Relaxed structures: HgTe

Superlattices of HgTe and CdTe were built with (11-20) interfaces. Each has n planes of Hg and then n of Cd, and n was varied. Each stands free: its atoms and lattice relaxed, so the two kinds of layer share one in-plane lattice. The two pure crystals are given unstrained, in the same structure.

CdHgTe2 (P2), 1 + 1 superlattice, relaxed in PBE (VASP):
{"group": "P2", "cell": {"a": 8.005, "b": 4.623, "c": 10.445, "beta": 90.22}, "sites": [["Cd", "1c", 0.5, 0.9225, 0], ["Cd", "2e", 0.2025, 0.7939, 0.3361], ["Hg", "1a", 0, 0.367, 0], ["Hg", "2e", 0.3068, 0.3093, 0.6694], ["Te", "1b", 0, 0.4635, 0.5], ["Te", "1d", 0.5, 0.9765, 0.5], ["Te", "2e", 0.2347, 0.7674, 0.8337], ["Te", "2e", 0.2649, 0.2647, 0.1677]]}

CdHgTe2 (P2), 2 + 2 superlattice, relaxed in PBE (VASP):
{"group": "P2", "cell": {"a": 7.988, "b": 9.426, "c": 10.443, "beta": 90.07}, "sites": [["Cd", "1a", 0, 0.2704, 0], ["Cd", "1c", 0.5, 0.0379, 0], ["Cd", "2e", 0.2116, 0.1165, 0.6773], ["Cd", "2e", 0.2889, 0.3597, 0.3283], ["Hg", "1a", 0, 0.8671, 0], ["Hg", "1c", 0.5, 0.5848, 0], ["Hg", "2e", 0.1719, 0.5687, 0.6557], ["Hg", "2e", 0.3297, 0.8242, 0.3407], ["Te", "1b", 0, 0.258, 0.5], ["Te", "1b", 0, 0.7571, 0.5], ["Te", "1d", 0.5, 0.0114, 0.5], ["Te", "1d", 0.5, 0.506, 0.5], ["Te", "2e", 0.2335, 0.6194, 0.1657], ["Te", "2e", 0.2397, 0.1215, 0.1686], ["Te", "2e", 0.2621, 0.3706, 0.8376], ["Te", "2e", 0.2642, 0.873, 0.832]]}
